Relaxed structures: WO3

Biaxial strain was applied to WO3 in the (001) plane. Positive strain is tensile. The atoms and the rest of the lattice relaxed, so that the only stress is the imposed one.

WO3 (Pm-3m), relaxed in BLYP (SIESTA):
{"group": "Pm-3m", "cell": {"a": 3.867}, "sites": [["O", "3d", 0, 0, 0.5], ["W", "1a", 0, 0, 0]]}

WO3 (Pm-3m), -1.5% biaxial strain in the (001) plane, relaxed in PBEsol (ABINIT):
{"group": "P4/mmm", "cell": {"a": 3.738, "c": 3.804}, "sites": [["O", "1b", 0, 0, 0.5], ["O", "2f", 0, 0.5, 0], ["W", "1a", 0, 0, 0]]}

WO3 (Pm-3m), -1.5% biaxial strain in the (001) plane, relaxed in PBE (GPAW):
{"group": "P4/mmm", "cell": {"a": 3.77, "c": 3.836}, "sites": [["O", "1b", 0, 0, 0.5], ["O", "2f", 0, 0.5, 0], ["W", "1a", 0, 0, 0]]}

WO3 (Pm-3m), -1.5% biaxial strain in the (001) plane, relaxed in BLYP (SIESTA):
{"group": "P4/mmm", "cell": {"a": 3.809, "c": 3.875}, "sites": [["O", "1b", 0, 0, 0.5], ["O", "2f", 0, 0.5, 0], ["W", "1a", 0, 0, 0]]}

WO3 (Pm-3m), -0.75% biaxial strain in the (001) plane, relaxed in PBEsol (ABINIT):
{"group": "P4/mmm", "cell": {"a": 3.767, "c": 3.799}, "sites": [["O", "1b", 0, 0, 0.5], ["O", "2f", 0, 0.5, 0], ["W", "1a", 0, 0, 0]]}

WO3 (Pm-3m), -0.75% biaxial strain in the (001) plane, relaxed in PBE (GPAW):
{"group": "P4/mmm", "cell": {"a": 3.799, "c": 3.832}, "sites": [["O", "1b", 0, 0, 0.5], ["O", "2f", 0, 0.5, 0], ["W", "1a", 0, 0, 0]]}

WO3 (Pm-3m), -0.75% biaxial strain in the (001) plane, relaxed in BLYP (SIESTA):
{"group": "P4/mmm", "cell": {"a": 3.838, "c": 3.871}, "sites": [["O", "1b", 0, 0, 0.5], ["O", "2f", 0, 0.5, 0], ["W", "1a", 0, 0, 0]]}

WO3 (Pm-3m), +0.75% biaxial strain in the (001) plane, relaxed in PBEsol (ABINIT):
{"group": "P4/mmm", "cell": {"a": 3.824, "c": 3.791}, "sites": [["O", "1b", 0, 0, 0.5], ["O", "2f", 0, 0.5, 0], ["W", "1a", 0, 0, 0]]}

WO3 (Pm-3m), +0.75% biaxial strain in the (001) plane, relaxed in PBE (GPAW):
{"group": "P4/mmm", "cell": {"a": 3.856, "c": 3.823}, "sites": [["O", "1b", 0, 0, 0.5], ["O", "2f", 0, 0.5, 0], ["W", "1a", 0, 0, 0]]}

WO3 (Pm-3m), +0.75% biaxial strain in the (001) plane, relaxed in BLYP (SIESTA):
{"group": "P4/mmm", "cell": {"a": 3.896, "c": 3.863}, "sites": [["O", "1b", 0, 0, 0.5], ["O", "2f", 0, 0.5, 0], ["W", "1a", 0, 0, 0]]}

WO3 (Pm-3m), +1.5% biaxial strain in the (001) plane, relaxed in PBEsol (ABINIT):
{"group": "P4/mmm", "cell": {"a": 3.852, "c": 3.788}, "sites": [["O", "1b", 0, 0, 0.5], ["O", "2f", 0, 0.5, 0], ["W", "1a", 0, 0, 0]]}

WO3 (Pm-3m), +1.5% biaxial strain in the (001) plane, relaxed in PBE (GPAW):
{"group": "P4/mmm", "cell": {"a": 3.885, "c": 3.819}, "sites": [["O", "1b", 0, 0, 0.5], ["O", "2f", 0, 0.5, 0], ["W", "1a", 0, 0, 0]]}

WO3 (Pm-3m), +1.5% biaxial strain in the (001) plane, relaxed in BLYP (SIESTA):
{"group": "P4/mmm", "cell": {"a": 3.925, "c": 3.86}, "sites": [["O", "1b", 0, 0, 0.5], ["O", "2f", 0, 0.5, 0], ["W", "1a", 0, 0, 0]]}

WO3 (Pm-3m), +1.5% biaxial strain in the (001) plane, other dimensions held, relaxed in PBEsol (ABINIT):
{"group": "P4/mmm", "cell": {"a": 3.852, "c": 3.795}, "sites": [["O", "1b", 0, 0, 0.5], ["O", "2f", 0, 0.5, 0], ["W", "1a", 0, 0, 0]]}

WO3 (Pm-3m), +1.5% biaxial strain in the (001) plane, other dimensions held, relaxed in PBE (GPAW):
{"group": "P4/mmm", "cell": {"a": 3.885, "c": 3.827}, "sites": [["O", "1b", 0, 0, 0.5], ["O", "2f", 0, 0.5, 0], ["W", "1a", 0, 0, 0]]}

WO3 (Pm-3m), +1.5% biaxial strain in the (001) plane, other dimensions held, relaxed in BLYP (SIESTA):
{"group": "P4/mmm", "cell": {"a": 3.925, "c": 3.867}, "sites": [["O", "1b", 0, 0, 0.5], ["O", "2f", 0, 0.5, 0], ["W", "1a", 0, 0, 0]]}
